Relaxed structures: Cd4SeTe3

In Cd4SeTe3, a fraction x of the Se atoms was replaced by S. Every composition used one cell of 16 atoms with 2 of these sites, and the atoms and the lattice relaxed.

Cd4SeTe3 (Pm), relaxed in PBE (SIESTA):
{"group": "Pm", "cell": {"a": 7.474, "b": 4.594, "c": 7.945, "beta": 90.01}, "sites": [["Cd", "1a", 0.5098, 0, 0.8471], ["Cd", "1a", 0.9789, 0, 0.1672], ["Cd", "1b", 0.0071, 0.5, 0.6652], ["Cd", "1b", 0.5072, 0.5, 0.3205], ["Se", "1a", 0.62, 0, 0.1699], ["Te", "1a", 0.1274, 0, 0.8386], ["Te", "1b", 0.1238, 0.5, 0.3269], ["Te", "1b", 0.6258, 0.5, 0.6646]]}

Cd8SeSTe6 (Cm), relaxed in PBE (SIESTA):
{"group": "Cm", "cell": {"a": 14.872, "b": 9.126, "c": 10.844, "beta": 133.23}, "sites": [["Cd", "2a", 0.0665, 0, 0.1671], ["Cd", "2a", 0.0717, 0.5, 0.1674], ["Cd", "2a", 0.1793, 0, 0.8485], ["Cd", "2a", 0.1861, 0.5, 0.8561], ["Cd", "4b", 0.3369, 0.2491, 0.6649], ["Cd", "4b", 0.4125, 0.258, 0.3158], ["S", "2a", 0.3945, 0.5, 0.1694], ["Se", "2a", 0.3948, 0, 0.1719], ["Te", "2a", 0.4833, 0.5, 0.8408], ["Te", "2a", 0.4866, 0, 0.8407], ["Te", "4b", 0.1449, 0.2498, 0.6635], ["Te", "4b", 0.2243, 0.249, 0.3249]]}

Cd4STe3 (Pm), relaxed in PBEsol (our DFT code):
{"group": "Pm", "cell": {"a": 7.312, "b": 4.462, "c": 7.739, "beta": 90.11}, "sites": [["Cd", "1a", 0.514, 0, 0.1442], ["Cd", "1a", 0.9645, 0, 0.8319], ["Cd", "1b", 0.0096, 0.5, 0.3355], ["Cd", "1b", 0.5111, 0.5, 0.6878], ["S", "1a", 0.6184, 0, 0.8296], ["Te", "1a", 0.1303, 0, 0.1569], ["Te", "1b", 0.125, 0.5, 0.6768], ["Te", "1b", 0.627, 0.5, 0.3374]]}

Cd4STe3 (Pm), relaxed in PBE (SIESTA):
{"group": "Pm", "cell": {"a": 7.399, "b": 4.535, "c": 7.86, "beta": 90.11}, "sites": [["Cd", "1a", 0.0108, 0, 0.3355], ["Cd", "1a", 0.5117, 0, 0.6889], ["Cd", "1b", 0.5161, 0.5, 0.1429], ["Cd", "1b", 0.9635, 0.5, 0.8321], ["S", "1b", 0.6176, 0.5, 0.8291], ["Te", "1a", 0.1238, 0, 0.6772], ["Te", "1a", 0.6263, 0, 0.3376], ["Te", "1b", 0.1303, 0.5, 0.1568]]}
